Orthorhombic Sb3Ga2PAs4 from first principles

This crystal was derived from In3Ga2PAs4 (Imm2; itself made from InAs by substitution) by replacing In by Sb.

Method
Structure relaxed by r2SCAN in our DFT code. Relaxed separately: PBEsol (our DFT code), the machine-learned potential PET-OMat-S and optPBE-vdW (VASP).

Computing times, on virtual CPUs of a shared AMD EPYC server
Method | k-points | One run
r2SCAN (our DFT code) | 8×8×8 | 2.4 min on 2 CPUs
PBEsol (our DFT code) | 8×8×8 | 2.3 min on 1 CPU
optPBE-vdW (VASP) | 8×8×8 | not given
r2SCAN+SOC (our DFT code) | 8×8×8 | 1.8 min on 6 CPUs
HSE06 (our DFT code) | 8×8×8 | 1.7 min on 16 CPUs
PET-OMat-S | n/a | under 1 s on 1 CPU
One run is the wall time to compute the 10-atom cell from scratch, at fixed geometry with those k-points, plus any analysis of its bands, orbitals and charges, which differs between methods.

A machine-learned potential finds that this structure, once disturbed, distorts and gains at least 119 meV per atom. The formation energy's elemental references include orthorhombic P. optPBE-vdW is a nonlocal van der Waals functional whose exchange was fitted to molecular dimers. The density of states is a broadened average over interpolated bands, and can be 20% or more from the value at the Fermi level itself.

Properties
Property | r2SCAN | PBEsol | PET-OMat-S | optPBE-vdW
Formation energy (eV/atom) | 0.060 | 0.110 | 0.090 | 0.076
Volume per atom (Å³) | 27.24 | 26.74 | 28.47 | 28.74
Density of states at E_F (states/eV per atom) | 0.28 | 0.33 | n/a | 0.33
Highest phonon at Γ (cm⁻¹) | 323 | 324 | 294 | n/a

It has no band gap in r2SCAN. It has none in HSE06 either.

Stability
At 0 K, r2SCAN finds it unstable, with imaginary vibration at the zone centre (down to 37i cm⁻¹). In r2SCAN it is unstable against its elements.

Structure
data_Sb3Ga2PAs4
_symmetry_space_group_name_H-M 'Imm2'
_symmetry_Int_Tables_number 44
_cell_length_a 3.969
_cell_length_b 3.999
_cell_length_c 34.326
_cell_angle_alpha 90
_cell_angle_beta 90
_cell_angle_gamma 90
loop_
_atom_site_label
_atom_site_fract_x
_atom_site_fract_y
_atom_site_fract_z
P1 0 0 0.0182
Ga1 0 0.5 0.1398
Ga2 0.5 0 0.0565
As1 0 0 0.4056
As2 0 0 0.7963
As3 0 0 0.1811
As4 0 0 0.5981
Sb1 0.5 0 0.4674
Sb2 0 0.5 0.3512
Sb3 0.5 0 0.2357